Relaxed structures: GeSiO4

A uniaxial stress strained GeSiO4 along [100]. Positive strain is tensile. Indices refer to the conventional cell of the ordered crystal (P21). On the tetragonal axes of the simpler crystal in which Si and Ge aren't told apart, [100] is of the type <100>. The atoms and the rest of the lattice relaxed, so that the only stress is the imposed one.

GeSiO4 (P21), -3% uniaxial strain along [100], relaxed in PBEsol (VASP):
{"group": "P2_1", "cell": {"a": 4.849, "b": 5.041, "c": 7.045, "beta": 90.12}, "sites": [["Ge", "2a", 0.0726, 0.6928, 0.1264], ["O", "2a", 0.0196, 0.3536, 0.0846], ["O", "2a", 0.0969, 0.2898, 0.6668], ["O", "2a", 0.4204, 0.7437, 0.1791], ["O", "2a", 0.4919, 0.6094, 0.5497], ["Si", "2a", 0.4256, 0.3106, 0.6201]]}

GeSiO4 (P21), -1.5% uniaxial strain along [100], relaxed in PBEsol (VASP):
{"group": "P2_1", "cell": {"a": 4.924, "b": 5.039, "c": 7.039, "beta": 90.15}, "sites": [["Ge", "2a", 0.0692, 0.6927, 0.127], ["O", "2a", 0.0201, 0.353, 0.0848], ["O", "2a", 0.1066, 0.2885, 0.6696], ["O", "2a", 0.411, 0.7451, 0.1809], ["O", "2a", 0.4915, 0.61, 0.5499], ["Si", "2a", 0.4295, 0.3106, 0.621]]}

GeSiO4 (P21), +1.5% uniaxial strain along [100], relaxed in PBEsol (VASP):
{"group": "P2_1", "cell": {"a": 5.074, "b": 5.036, "c": 7.032, "beta": 90.26}, "sites": [["Ge", "2a", 0.0608, 0.6922, 0.1284], ["O", "2a", 0.0215, 0.3514, 0.0852], ["O", "2a", 0.1272, 0.2845, 0.6759], ["O", "2a", 0.3907, 0.7491, 0.1854], ["O", "2a", 0.4898, 0.6118, 0.5505], ["Si", "2a", 0.4385, 0.3109, 0.6227]]}

GeSiO4 (P21), +3% uniaxial strain along [100], relaxed in PBEsol (VASP):
{"group": "P2_1", "cell": {"a": 5.149, "b": 5.036, "c": 7.027, "beta": 90.29}, "sites": [["Ge", "2a", 0.0565, 0.6922, 0.1291], ["O", "2a", 0.0209, 0.3509, 0.0857], ["O", "2a", 0.1373, 0.2833, 0.6797], ["O", "2a", 0.3808, 0.7506, 0.188], ["O", "2a", 0.4899, 0.6122, 0.5508], ["Si", "2a", 0.443, 0.3109, 0.6236]]}

GeSiO4 (P21), +3% uniaxial strain along [100], other dimensions held, relaxed in PBEsol (VASP):
{"group": "P2_1", "cell": {"a": 5.149, "b": 5.038, "c": 7.036, "beta": 90.22}, "sites": [["Ge", "2a", 0.0565, 0.6924, 0.129], ["O", "2a", 0.0208, 0.3514, 0.0853], ["O", "2a", 0.1376, 0.283, 0.6799], ["O", "2a", 0.3806, 0.7507, 0.1884], ["O", "2a", 0.4898, 0.6117, 0.5505], ["Si", "2a", 0.4432, 0.3106, 0.6235]]}
